Crystal record: Hf2Mo2C3 (R-3m)

Hf2Mo2C3 was modelled from Zr2Mo2C3 (R-3m; itself made from Nb4C3 by substitution) by replacing Zr by Hf.

Method
The geometry is from r2SCAN (our DFT code, 500 eV cutoff) under symmetry constraints. Single-point runs followed with the hybrid HSE06 (our DFT code) and RPA@r2SCAN (VASP). Values from PBEsol (our DFT code) follow a separate relaxation.

Computing times, on virtual CPUs of a shared Intel Xeon server
Method | k-points | One run
r2SCAN (our DFT code) | 13×13×13 | 2.9 min on 1 CPU
r2SCAN (VASP) | 13×13×13 | not given
PBEsol (our DFT code) | 13×13×13 | 1.9 min on 1 CPU
MVS (VASP) | 13×13×13 | not given
r2SCAN+rVV10 (our DFT code) | 13×13×13 | 2.7 min on 1 CPU
HSE06 (our DFT code) | 11×11×11 | 52 s on 16 CPUs
HISS (our DFT code) | 11×11×11 | 1.6 min on 16 CPUs
RPA@r2SCAN (VASP) | n/a | not given
PBEsol+DMFT (w2dynamics) | 12×12×12 | not given
One run is the wall time to compute the 7-atom cell from scratch, at fixed geometry with those k-points, plus any analysis of its bands, orbitals and charges, which differs between methods. The RPA's time for a cell covers about twenty starts of its program, on the primitive cell and several k-meshes, which count as one run. DMFT's k-points and times are for primitive cells, which can have fewer atoms, and one run covers its bands and all the iterations of its loop.

A machine-learned potential finds that this structure, once disturbed, distorts and gains at least 10 meV per atom. The formation energy's elemental references include diamond-cubic C. The RPA's numerical error is about 5 meV per atom in a crystal with a clear gap and 15 in one without, or at times three times that, so it doesn't resolve smaller differences. HSE06 tends to make a metal's bands too wide and its moments too large, so a GGA is often nearer to measurement. The density of states is a broadened average over interpolated bands, and can be 20% or more from the value at the Fermi level itself.

Structure
The crystal is trigonal (R-3m). Its primitive cell in POSCAR format:
Hf2Mo2C3
1.0
-3.1599 0 0
1.5799 -2.7365 0
1.5799 0.9122 10.2644
C Hf Mo
3 2 2
Direct
0.5047 0.2523 0.757
0 0 0
0.4953 0.7477 0.243
0.2428 0.1214 0.3642
0.7572 0.8786 0.6358
0.7523 0.3761 0.1284
0.2477 0.6239 0.8716

Properties
Formation energy (eV/atom): r2SCAN gives −0.331, PBEsol gives −0.321, RPA@r2SCAN gives −0.290
Volume per atom (Å³): r2SCAN gives 12.68, PBEsol gives 12.41
Density of states at E_F (states/eV per atom): r2SCAN gives 0.51, HSE06 gives 0.43, PBEsol gives 0.47

It has no band gap in r2SCAN, and the states at the Fermi level are mainly Hf d and Mo d. It has none in HSE06 or HISS either. Dynamical mean-field theory (PBEsol+DMFT in w2dynamics; U = 3.2 eV and J = 0.53 eV on Mo d) describes the paramagnet at 600 K. Such results depend on U and J. The paramagnet is a Fermi liquid. It has a mass enhancement of 1.0 and no large unscreened d moment.

Stability
At 0 K, the machine-learned potential PET-OMat-S finds a vibration that is very soft or unstable.